Crystal record: CdMg2Zn2O5 (C2)

This crystal was derived from CdZn4O5 (I-4; itself made from ZnO by substitution) by replacing 50% of the Zn by Mg in an ordered pattern.

How was it computed?
r2SCAN: meta-GGA DFT (VASP), gave the structure
HSE06: hybrid DFT (VASP), at the r2SCAN geometry
PBEsol: plane-wave DFT (VASP), relaxed for itself

Computing times, on virtual CPUs of a shared Intel Xeon server
Method | k-points | One run
r2SCAN (VASP) | 7×7×7 | 3.1 min on 8 CPUs
PBEsol (VASP) | 7×7×7 | 2.3 min on 2 CPUs
SCAN (VASP) | 7×7×7 | 8.8 min on 4 CPUs
Hartree-Fock (VASP) | 3×3×3 | 4.9 min on 8 CPUs
HSE06 (VASP) | 4×4×4 | 9.1 min on 16 CPUs
One run is the wall time to compute the 10-atom cell from scratch, at fixed geometry with those k-points, plus any analysis of its bands, orbitals and charges, which differs between methods. Semilocal runs correct the energies, forces and stresses of Hartree-Fock (VASP) for a coarse k-mesh, and a single run's time leaves them out.

Optical values are for the mean permittivity over polarisations, from direct transitions, broadened by 0.1 eV or more, and lack excitons, local fields and phonons. They have a k-mesh of their own (10×10×10), which can leave them a few per cent off. For HSE06 they come from the transitions of r2SCAN, all moved by the difference between the direct gaps, which can jump by a few tenths of an eV where that gap changes its k-point or its bands. The onset of absorption is not the band gap. In tests on known crystals, it was typically 23% too low in PBEsol and 8% too low in r2SCAN, but 9% too high with the hybrid HSE06.

What does the calculation predict?
Property | Method and value
Band gap (eV) | r2SCAN gives 1.76, HSE06 gives 2.89, PBEsol gives 1.21
Formation energy (eV/atom) | r2SCAN gives −2.053, PBEsol gives −1.870
Volume per atom (Å³) | r2SCAN gives 12.62, PBEsol gives 12.62
Onset of strong absorption (10 per μm), in eV | r2SCAN gives 3.26, HSE06 gives 3.75, PBEsol gives 2.76

In r2SCAN the gap is direct; the valence edge is mainly O p and Zn d. Hartree-Fock typically makes a semiconductor's gap 5.9 eV too wide. Hartree-Fock in the program VASP disagrees on the band gap, giving 11.25 eV.

What is known of its stability?
At 0 K, the machine-learned potential MACE-MPA-0 finds no imaginary vibration in a supercell of 80 atoms. Its r2SCAN energy of mixing from CdZn4O5 and CdMg4O5 in the I-4 structure is −5 meV/atom.

Where are the atoms?
The crystal is monoclinic (C2). Its primitive cell in extended XYZ format, in Å:
10
Lattice="-3.6779 3.6774 2.336 3.6779 -3.6774 2.336 3.6712 3.6707 -2.336" pbc="T T T"
O 1.575 4.475 -0.126
O 2.845 1.588 0.112
O 0.826 2.082 2.448
O 2.096 -0.804 2.21
O 0 0 0.016
Zn -0.721 1.428 3.502
Zn 4.392 2.243 1.166
Mg 2.235 2.952 -1.169
Mg 1.436 0.719 1.167
Cd -0.003 3.674 1.185